Relaxed structures: Sb4S3Te3

In Sb4S3Te3, a fraction x of the S atoms was replaced by Se. Every composition used one cell of 10 atoms with 3 of these sites, and the atoms and the lattice relaxed.

Sb4S3Te3 (Cm), unstable to distortion according to a learned potential, relaxed in PBEsol (VASP):
{"group": "Cm", "cell": {"a": 18.031, "b": 4.145, "c": 7.464, "beta": 99.06}, "sites": [["S", "2a", 0.0757, 0, 0.6589], ["S", "2a", 0.2083, 0.5, 0.8509], ["S", "2a", 0.4868, 0.5, 0.0733], ["Sb", "2a", 0.2857, 0, 0.0769], ["Sb", "2a", 0.303, 0.5, 0.6418], ["Sb", "2a", 0.3885, 0.5, 0.2826], ["Sb", "2a", 0.402, 0, 0.8165], ["Te", "2a", 0.085, 0.5, 0.1824], ["Te", "2a", 0.1915, 0, 0.3568], ["Te", "2a", 0.4985, 0, 0.535]]}

Sb4SeS2Te3 (Cm), unstable to distortion according to a learned potential, relaxed in PBEsol (VASP):
{"group": "Cm", "cell": {"a": 18.494, "b": 4.147, "c": 7.385, "beta": 97.39}, "sites": [["S", "2a", 0.0678, 0, 0.6533], ["S", "2a", 0.213, 0.5, 0.8696], ["Sb", "2a", 0.2873, 0, 0.0877], ["Sb", "2a", 0.3008, 0.5, 0.6414], ["Sb", "2a", 0.3899, 0.5, 0.2855], ["Sb", "2a", 0.3979, 0, 0.809], ["Se", "2a", 0.4904, 0.5, 0.0513], ["Te", "2a", 0.0903, 0.5, 0.1818], ["Te", "2a", 0.1926, 0, 0.3704], ["Te", "2a", 0.495, 0, 0.5251]]}

Sb4Se2STe3 (Cm), unstable to distortion according to a learned potential, relaxed in PBEsol (VASP):
{"group": "Cm", "cell": {"a": 18.316, "b": 4.171, "c": 7.414, "beta": 98.23}, "sites": [["S", "2a", 0.0752, 0, 0.6629], ["Sb", "2a", 0.2882, 0, 0.0892], ["Sb", "2a", 0.3007, 0.5, 0.6327], ["Sb", "2a", 0.3903, 0.5, 0.2881], ["Sb", "2a", 0.3977, 0, 0.8073], ["Se", "2a", 0.2005, 0.5, 0.8583], ["Se", "2a", 0.4895, 0.5, 0.0511], ["Te", "2a", 0.0904, 0.5, 0.1831], ["Te", "2a", 0.1939, 0, 0.3695], ["Te", "2a", 0.4985, 0, 0.5329]]}

Sb4Se3Te3 (Cm), unstable to distortion according to a learned potential, relaxed in PBEsol (VASP):
{"group": "Cm", "cell": {"a": 18.347, "b": 4.169, "c": 7.526, "beta": 98.51}, "sites": [["Sb", "2a", 0.2914, 0, 0.0922], ["Sb", "2a", 0.2975, 0.5, 0.6212], ["Sb", "2a", 0.3866, 0.5, 0.2832], ["Sb", "2a", 0.3942, 0, 0.7999], ["Se", "2a", 0.0964, 0, 0.6978], ["Se", "2a", 0.1935, 0.5, 0.8374], ["Se", "2a", 0.485, 0.5, 0.0518], ["Te", "2a", 0.001, 0.5, 0.5488], ["Te", "2a", 0.0874, 0.5, 0.1865], ["Te", "2a", 0.1921, 0, 0.3562]]}
